Relaxed structures: Ag3InGa2Se6

A uniaxial stress strained Ag3InGa2Se6 along [100]. Positive strain is tensile. Indices refer to the conventional cell of the ordered crystal (C2/m). On the hexagonal axes of the simpler crystal in which Ga and In aren't told apart, [100] is of the type <10-10>. The atoms and the rest of the lattice relaxed, so that the only stress is the imposed one.

Ag3InGa2Se6 (C2/m), relaxed in r2SCAN (VASP):
{"group": "C2/m", "cell": {"a": 6.649, "b": 11.551, "c": 6.961, "beta": 108.91}, "sites": [["Ag", "2b", 0, 0.5, 0], ["Ag", "4g", 0, 0.1619, 0], ["Ga", "4h", 0, 0.3315, 0.5], ["In", "2c", 0, 0, 0.5], ["Se", "4i", 0.2304, 0.5, 0.7295], ["Se", "8j", 0.2466, 0.3263, 0.2727]]}

Ag3InGa2Se6 (C2/m), +1.5% uniaxial strain along [100], relaxed in r2SCAN (VASP) (doubtful: the cells may differ in a second way, such as a distortion that only some of them made, so their differences needn't come from the stated change):
{"group": "C2/m", "cell": {"a": 6.75, "b": 11.425, "c": 6.902, "beta": 106.47}, "sites": [["Ag", "2b", 0, 0.5, 0], ["Ag", "4g", 0, 0.1609, 0], ["Ga", "4h", 0, 0.3318, 0.5], ["In", "2c", 0, 0, 0.5], ["Se", "4i", 0.2066, 0.5, 0.7265], ["Se", "8j", 0.2273, 0.1746, 0.7274]]}

Ag3InGa2Se6 (C2/m), +1.5% uniaxial strain along [100], relaxed in PBEsol (VASP):
{"group": "C2/m", "cell": {"a": 6.744, "b": 11.434, "c": 6.724, "beta": 109.14}, "sites": [["Ag", "2b", 0, 0.5, 0], ["Ag", "4g", 0, 0.1606, 0], ["Ga", "4h", 0, 0.331, 0.5], ["In", "2c", 0, 0, 0.5], ["Se", "4i", 0.2255, 0.5, 0.738], ["Se", "8j", 0.2491, 0.1741, 0.738]]}

Ag3InGa2Se6 (C2/m), +3% uniaxial strain along [100], relaxed in r2SCAN (VASP) (doubtful: the cells may differ in a second way, such as a distortion that only some of them made, so their differences needn't come from the stated change):
{"group": "C2/m", "cell": {"a": 6.852, "b": 11.378, "c": 6.872, "beta": 106.36}, "sites": [["Ag", "2b", 0, 0.5, 0], ["Ag", "4g", 0, 0.1607, 0], ["Ga", "4h", 0, 0.3318, 0.5], ["In", "2c", 0, 0, 0.5], ["Se", "4i", 0.2032, 0.5, 0.7263], ["Se", "8j", 0.2233, 0.1747, 0.728]]}

Ag3InGa2Se6 (C2/m), +3% uniaxial strain along [100], relaxed in PBEsol (VASP):
{"group": "C2/m", "cell": {"a": 6.844, "b": 11.373, "c": 6.681, "beta": 108.71}, "sites": [["Ag", "2b", 0, 0.5, 0], ["Ag", "4g", 0, 0.1604, 0], ["Ga", "4h", 0, 0.3314, 0.5], ["In", "2c", 0, 0, 0.5], ["Se", "4i", 0.2188, 0.5, 0.7377], ["Se", "8j", 0.2414, 0.1742, 0.7386]]}

Ag3InGa2Se6 (C2/m), +4.5% uniaxial strain along [100], relaxed in r2SCAN (VASP) (doubtful: the cells may differ in a second way, such as a distortion that only some of them made, so their differences needn't come from the stated change):
{"group": "C2/m", "cell": {"a": 6.953, "b": 11.339, "c": 6.845, "beta": 106.17}, "sites": [["Ag", "2b", 0, 0.5, 0], ["Ag", "4g", 0, 0.161, 0], ["Ga", "4h", 0, 0.332, 0.5], ["In", "2c", 0, 0, 0.5], ["Se", "4i", 0.1994, 0.5, 0.7259], ["Se", "8j", 0.2188, 0.1748, 0.7284]]}

Ag3InGa2Se6 (C2/m), +4.5% uniaxial strain along [100], relaxed in PBEsol (VASP):
{"group": "C2/m", "cell": {"a": 6.944, "b": 11.322, "c": 6.645, "beta": 108.44}, "sites": [["Ag", "2b", 0, 0.5, 0], ["Ag", "4g", 0, 0.1602, 0], ["Ga", "4h", 0, 0.3317, 0.5], ["In", "2c", 0, 0, 0.5], ["Se", "4i", 0.2137, 0.5, 0.7377], ["Se", "8j", 0.2353, 0.1744, 0.7393]]}

Ag3InGa2Se6 (C2/m), +4.5% uniaxial strain along [100], other dimensions held, relaxed in r2SCAN (VASP):
{"group": "C2/m", "cell": {"a": 6.948, "b": 11.553, "c": 6.997, "beta": 109.77}, "sites": [["Ag", "2b", 0, 0.5, 0], ["Ag", "4g", 0, 0.1617, 0], ["Ga", "4h", 0, 0.3317, 0.5], ["In", "2c", 0, 0, 0.5], ["Se", "4i", 0.2113, 0.5, 0.73], ["Se", "8j", 0.2329, 0.1745, 0.7287]]}

Ag3InGa2Se6 (C2/m), +4.5% uniaxial strain along [100], other dimensions held, relaxed in PBEsol (VASP):
{"group": "C2/m", "cell": {"a": 6.943, "b": 11.487, "c": 6.804, "beta": 110.04}, "sites": [["Ag", "2b", 0, 0.5, 0], ["Ag", "4g", 0, 0.1611, 0], ["Ga", "4h", 0, 0.3312, 0.5], ["In", "2c", 0, 0, 0.5], ["Se", "4i", 0.2201, 0.5, 0.7388], ["Se", "8j", 0.2432, 0.1743, 0.7377]]}
